Relaxed structures: Ba6Ag5Ga

One point defect at a time was put into Ba6Ag5Ga: Ag vacancy (site 1 of 3); Ag vacancy (site 3 of 3); Ba vacancy (14-fold site). The perfect cell has 24 atoms. Its lattice was held, and the atoms relaxed.

Ba6Ag5Ga (C2/m), relaxed in r2SCAN:
{"group": "C2/m", "cell": {"a": 10.025, "b": 17.283, "c": 5.761, "beta": 125.08}, "sites": [["Ag", "2c", 0, 0, 0.5], ["Ag", "4g", 0, 0.1676, 0], ["Ag", "4h", 0, 0.3337, 0.5], ["Ba", "4i", 0.2456, 0.5, 0.7459], ["Ba", "8j", 0.2479, 0.3359, 0.2479], ["Ga", "2b", 0, 0.5, 0]]}

Ba6Ag5Ga (C2/m), relaxed in PBEsol:
{"group": "C2/m", "cell": {"a": 9.809, "b": 16.935, "c": 5.646, "beta": 125.15}, "sites": [["Ag", "2c", 0, 0, 0.5], ["Ag", "4g", 0, 0.1679, 0], ["Ag", "4h", 0, 0.3353, 0.5], ["Ba", "4i", 0.2479, 0.5, 0.7483], ["Ba", "8j", 0.2488, 0.335, 0.2489], ["Ga", "2b", 0, 0.5, 0]]}

A neutral Ag vacancy (site 1 of 3) in Ba6Ag5Ga (C2/m), 24-atom cell, relaxed in r2SCAN:
{"group": "C2/m", "cell": {"a": 10.025, "b": 17.283, "c": 10.025, "beta": 109.85}, "sites": [["Ag", "2d", 0, 0.5, 0.5], ["Ag", "4g", 0, 0.3323, 0], ["Ag", "4h", 0, 0.1672, 0.5], ["Ag", "8j", 0.2494, 0.1677, 0.2494], ["Ba", "4i", 0.117, 0.5, 0.8758], ["Ba", "4i", 0.1248, 0, 0.3826], ["Ba", "8j", 0.1262, 0.3359, 0.3736], ["Ba", "8j", 0.1271, 0.1649, 0.873], ["Ga", "4i", 0.2473, 0, 0.7521]]}

A neutral Ag vacancy (site 1 of 3) in Ba6Ag5Ga (C2/m), 24-atom cell, relaxed in PBEsol:
{"group": "C2/m", "cell": {"a": 9.809, "b": 16.935, "c": 9.809, "beta": 109.71}, "sites": [["Ag", "2d", 0, 0.5, 0.5], ["Ag", "4g", 0, 0.3337, 0], ["Ag", "4h", 0, 0.1652, 0.5], ["Ag", "8j", 0.2499, 0.3315, 0.7506], ["Ba", "4i", 0.119, 0.5, 0.8758], ["Ba", "4i", 0.1252, 0, 0.3803], ["Ba", "8j", 0.1257, 0.3352, 0.3743], ["Ba", "8j", 0.1264, 0.1656, 0.8736], ["Ga", "4i", 0.2484, 0, 0.7506]]}

A neutral Ag vacancy (site 3 of 3) in Ba6Ag5Ga (C2/m), 24-atom cell, relaxed in r2SCAN:
23
Lattice="-2.8806 -4.1024 -8.6417 2.8806 4.1024 -8.6417 5.7611 -8.2047 0" pbc="T T T"
Ba 2.88 -6.106 -14.492
Ag 5.744 -8.195 -14.395
Ba 2.883 -2.072 -14.446
Ba 5.785 -6.158 -11.474
Ag 2.881 -4.102 -11.544
Ba 0.028 -2.048 -11.475
Ag 2.881 0 -11.515
Ga 0.015 -8.211 -8.654
Ga 5.746 -8.199 -8.654
Ba 2.881 -10.227 -8.619
Ba 2.88 -6.183 -8.619
Ag 0 -4.102 -8.636
Ag 5.761 -4.102 -8.637
Ba 2.879 -2.012 -8.639
Ba 2.882 2.012 -8.639
Ba 5.762 -6.201 -5.85
Ag 2.898 -4.112 -5.753
Ba -0.002 -2.03 -5.805
Ag 2.881 0 -5.753
Ag 2.881 -8.205 -5.745
Ag -0.001 -0.001 -2.903
Ba 2.857 -6.15 -2.832
Ba 2.853 -2.055 -2.833

A neutral Ag vacancy (site 3 of 3) in Ba6Ag5Ga (C2/m), 24-atom cell, relaxed in PBEsol:
23
Lattice="-2.8232 -4.0103 -8.4675 2.8232 4.0103 -8.4675 5.6464 -8.0205 0" pbc="T T T"
Ba 2.824 -5.978 -14.177
Ag 5.635 -8.01 -14.108
Ba 2.825 -2.016 -14.138
Ba 5.667 -6.013 -11.258
Ag 2.824 -3.998 -11.313
Ba 0.024 -2.008 -11.258
Ag 2.823 0 -11.251
Ga 5.639 -8.015 -8.472
Ag 0 -4.01 -8.465
Ag 5.646 -4.01 -8.464
Ba 2.824 -1.99 -8.464
Ba 2.823 1.99 -8.464
Ba 2.821 -10.014 -8.447
Ba 2.826 -6.027 -8.447
Ag 2.823 -8.021 -5.655
Ba 5.645 -6.053 -5.71
Ba -0.002 -1.994 -5.671
Ag 2.823 0 -5.659
Ag 2.834 -4.021 -5.641
Ba 2.803 -6.018 -2.791
Ba 2.799 -2.002 -2.791
Ag -0.001 -0.012 -2.845
Ga 2.831 -4.016 -0.005

A neutral Ba vacancy (14-fold site) in Ba6Ag5Ga (C2/m), 24-atom cell, relaxed in r2SCAN (doubtful: the cell, or its vacuum, may be too small for this result):
23
Lattice="-2.8806 -4.1024 -8.6417 2.8806 4.1024 -8.6417 5.7611 -8.2047 0" pbc="T T T"
Ga 2.852 -4.34 -16.948
Ba 2.923 -2.138 -14.473
Ba 2.617 -6.167 -14.07
Ag -0.06 -0.473 -13.94
Ag 3.386 -8.847 -11.69
Ag 2.34 -0.4 -11.643
Ag 3.679 -3.775 -11.536
Ba -0.014 -2.928 -11.433
Ba 5.741 -6.423 -11.329
Ag 5.842 -3.686 -9.262
Ba 2.518 -6.274 -9.129
Ba 3.226 2.092 -9.059
Ba 2.935 -1.98 -8.679
Ga 0.013 -0.32 -8.688
Ba 2.878 -10.194 -8.223
Ag 0.151 -3.727 -8.112
Ag 2.681 -4.243 -6.316
Ba 5.673 -6.134 -6.245
Ag 2.897 0.326 -6.198
Ba 0.259 -1.863 -5.363
Ag 2.93 -8.058 -5.034
Ba 2.88 -5.092 -2.954
Ag 5.025 -7.647 -2.868

A neutral Ba vacancy (14-fold site) in Ba6Ag5Ga (C2/m), 24-atom cell, relaxed in PBEsol (doubtful: the cell, or its vacuum, may be too small for this result):
23
Lattice="-2.8232 -4.0103 -8.4675 2.8232 4.0103 -8.4675 5.6464 -8.0205 0" pbc="T T T"
Ga 2.793 -4.279 -16.57
Ba 2.843 -2.065 -14.179
Ba 2.566 -6.052 -13.741
Ag -0.049 -0.469 -13.574
Ag 3.392 -8.675 -11.373
Ag 2.194 -0.434 -11.369
Ag 3.588 -3.631 -11.314
Ba -0.008 -2.983 -11.224
Ba 5.627 -6.18 -11.143
Ag 5.721 -3.55 -9.044
Ba 2.519 -6.151 -8.92
Ba 3.136 2.053 -8.908
Ga 0.01 -0.317 -8.617
Ba 2.866 -1.963 -8.503
Ba 2.829 -10.006 -8.037
Ag 0.141 -3.663 -7.963
Ag 2.646 -4.176 -6.178
Ba 5.591 -5.982 -6.112
Ag 2.857 0.299 -6.109
Ba 0.242 -1.832 -5.256
Ag 2.865 -7.801 -5.032
Ba 2.816 -4.938 -2.9
Ag 4.927 -7.425 -2.829
